Tetragonal SrRhSi3 from first principles

SrRhSi3 was built from SrPdSi3 (I4mm) by replacing Pd by Rh.

We optimised the atoms and lattice with plane-wave r2SCAN in our DFT code, keeping the symmetry. For comparison we relaxed it with the hybrid HSE06 (our DFT code).

Computing times, on virtual CPUs of a shared AMD EPYC server
Method | k-points | One run
r2SCAN (our DFT code) | 10×10×10 | 45 s on 1 CPU
OFR2 (VASP) | 10×10×10 | not given
r2SCAN+SOC (our DFT code) | 10×10×10 | 2.8 min on 2 CPUs
HSE06 (our DFT code) | 8×8×8 | 78 s on 4 CPUs
One run is the wall time to compute the 5-atom cell from scratch, at fixed geometry with those k-points, plus any analysis of its bands, orbitals and charges, which differs between methods.

The plasma energy is the unscreened one, from the bands' slopes on the Fermi surface, which was sampled on a fine grid of its own, and not on the k-mesh. It is not the plasmon's energy, which is shifted by transitions between bands. Among metals that have been measured, Drude fits to optical data mostly come within 10% of such values for simple and noble metals. They are up to about 40% lower for transition metals and their compounds, and lower still for strongly correlated ones. The mean over directions is a root mean square. The resistivity is only the part that phonons cause in a perfect, ordered crystal, by the Boltzmann equation with harmonic phonons and no thermal expansion. In tests, half of 74 compounds measured 1.1 to 2 times r2SCAN's value, or 1.2 to 2.1 times PBEsol's, in part from their defects. A quarter measured more, carbides often several times as much, and a few about a third less than was computed. The mean over directions is the inverse of the mean conductivity, and is near a polycrystal's value. HSE06 tends to make a metal's bands too wide and its moments too large, so a GGA is often nearer to measurement.

data_SrRhSi3
_symmetry_space_group_name_H-M 'I4mm'
_symmetry_Int_Tables_number 107
_cell_length_a 4.257
_cell_length_b 4.257
_cell_length_c 9.991
_cell_angle_alpha 90
_cell_angle_beta 90
_cell_angle_gamma 90
loop_
_atom_site_label
_atom_site_fract_x
_atom_site_fract_y
_atom_site_fract_z
Si1 0 0 0.4012
Si2 0 0.5 0.2535
Sr1 0 0 0.9977
Rh1 0 0 0.6453

At 0 K, r2SCAN finds no imaginary vibration in a supercell of 135 atoms.

Formation energy (eV/atom): r2SCAN gives −0.622, HSE06 gives −0.652
Volume per atom (Å³): r2SCAN gives 18.11, HSE06 gives 17.89
Resistivity from phonons at 300 K (mean over directions), in μΩ cm: r2SCAN gives 29.5
Drude plasma energy (mean over directions), in eV: r2SCAN gives 4.29

It has no band gap in r2SCAN, and the states at the Fermi level are mainly Si p and Rh d. It has none in HSE06 either.